Relaxed structures: InAl3N2P2

In InAl3N2P2, a fraction x of the P atoms was replaced by As. Every composition used one cell of 8 atoms with 2 of these sites, and the atoms and the lattice relaxed.

InAl3N2P2 (Pm), relaxed in PBE (VASP):
{"group": "Pm", "cell": {"a": 5.907, "b": 3.584, "c": 6.284, "beta": 90.14}, "sites": [["Al", "1a", 0.0416, 0, 0.6522], ["Al", "1a", 0.4521, 0, 0.3373], ["Al", "1b", 0.044, 0.5, 0.1795], ["In", "1b", 0.4717, 0.5, 0.8296], ["N", "1a", 0.3611, 0, 0.6352], ["N", "1b", 0.3654, 0.5, 0.1984], ["P", "1a", 0.8584, 0, 0.3296], ["P", "1b", 0.9016, 0.5, 0.8382]]}

InAl3N2AsP (Pm), relaxed in PBE (VASP):
{"group": "Pm", "cell": {"a": 6.009, "b": 3.601, "c": 6.356, "beta": 90.26}, "sites": [["Al", "1a", 0.0477, 0, 0.6585], ["Al", "1a", 0.4406, 0, 0.3379], ["Al", "1b", 0.0496, 0.5, 0.1718], ["As", "1a", 0.8529, 0, 0.3319], ["In", "1b", 0.4766, 0.5, 0.8279], ["N", "1a", 0.3615, 0, 0.6367], ["N", "1b", 0.3636, 0.5, 0.1979], ["P", "1b", 0.9035, 0.5, 0.8374]]}
